Nb12Pt2AgAl (P2/m)

This crystal was built from Mo12Pt2AgAl (P2/m; itself made from Mo3Pt by substitution) by replacing Mo by Nb.

VASP relaxed the cell in PBE, with PBE PAW potentials (Al, Nb_sv, Ag, Pt), a 450 eV cutoff, Gaussian smearing of 0.1 eV. A copy was also relaxed with the machine-learned potential MACE-MPA-0 and LAK (VASP).

Computing times, on virtual CPUs of a shared server
Method | k-points | One run
PBE (VASP) | 5×6×5 | 3 min on 8 CPUs
LAK (VASP) | 5×6×5 | 3.6 min on 12 CPUs
MACE-MPA-0 | n/a | under 1 s on 1 CPU
One run is the wall time to compute the 16-atom cell from scratch, at fixed geometry with those k-points, plus any analysis of its bands, orbitals and charges, which differs between methods.

The density of states is a broadened average over interpolated bands, and can be 20% or more from the value at the Fermi level itself.

{"space_group": "P2/m (No. 10)", "abc_angstrom": [7.35, 5.184, 7.37], "angles": [90, 90.13, 90], "sites": [["Al", "1e", 0.5, 0.5, 0], ["Nb", "2m", 0.3707, 0, 0.1268], ["Nb", "2n", 0.129, 0.5, 0.119], ["Nb", "2n", 0.3807, 0.5, 0.3676], ["Nb", "4o", 0.751, 0.25, 0.2453], ["Nb", "2m", 0.1209, 0, 0.3773], ["Ag", "1g", 0.5, 0, 0.5], ["Pt", "1a", 0, 0, 0], ["Pt", "1f", 0, 0.5, 0.5]]}

Method | Formation energy (eV/atom) | Volume per atom (Å³) | Bulk modulus (GPa) | Density of states within 0.4 eV of E_F (states/eV per atom)
PBE | −0.228 | 17.55 | n/a | 1.04
MACE-MPA-0 | −0.226 | 17.66 | 171 | n/a
LAK | n/a | 18.42 | n/a | 0.95

It has no band gap in PBE, and the states at the Fermi level are mainly Nb d.

At 0 K, MACE-MPA-0 finds no imaginary vibration in a supercell of 32 atoms.